Mg2Zn2Sn3GeO12 (R3)

Mg2Zn2Sn3GeO12 was derived from MgZnSn2O6 (R3; itself made from ZnSnO3 by substitution) by replacing 25% of the Sn by Ge in an ordered pattern.

Method
PBE: plane-wave DFT (VASP), gave the structure
MACE-MPA-0: machine-learned potential, relaxed for itself

Computing times, on virtual CPUs of a shared server
Method | k-points | One run
PBE (VASP) | 4×4×4 | 3 min on 2 CPUs
MACE-MPA-0 | n/a | under 1 s on 1 CPU
One run is the wall time to compute the 20-atom cell from scratch, at fixed geometry with those k-points, plus any analysis of its bands, orbitals and charges, which differs between methods.

Structure
data_Mg2Zn2Sn3GeO12
_symmetry_space_group_name_H-M 'R3'
_symmetry_Int_Tables_number 146
_cell_length_a 5.271
_cell_length_b 5.271
_cell_length_c 28.431
_cell_angle_alpha 90
_cell_angle_beta 90
_cell_angle_gamma 120
loop_
_atom_site_label
_atom_site_fract_x
_atom_site_fract_y
_atom_site_fract_z
O1 0.2921 0.3041 0.1259
O2 0.0039 0.6315 0.29
O3 0.0284 0.3634 0.0427
O4 0.3729 0.043 0.2121
Mg1 0 0 0.6782
Mg2 0 0 0.1794
Zn1 0 0 0.8192
Zn2 0 0 0.3148
Ge1 0 0 0.9234
Sn1 0 0 0.4249
Sn2 0 0 0.5744
Sn3 0 0 0.0735

Mg has 6 O at 2.04 to 2.27 Å; Zn has 6 O at 2.05 to 2.37 Å; Sn has 6 O at 2.04 to 2.17 Å.

Stability
At 0 K, MACE-MPA-0 finds no imaginary vibration in a supercell of 80 atoms. Its PBE energy of mixing from MgZnSn2O6 and MgZnGe2O6 in the R3 structure is +15 meV/atom.

Properties
Property | PBE | MACE-MPA-0
Band gap (eV) | 1.95 | n/a
Formation energy (eV/atom) | −1.797 | −1.953
Volume per atom (Å³) | 11.40 | 11.40
Bulk modulus (GPa) | n/a | 151
Harmonic-mean electron mass (m_e) | 0.237 | n/a

In PBE the gap is indirect; the valence edge is mainly O p.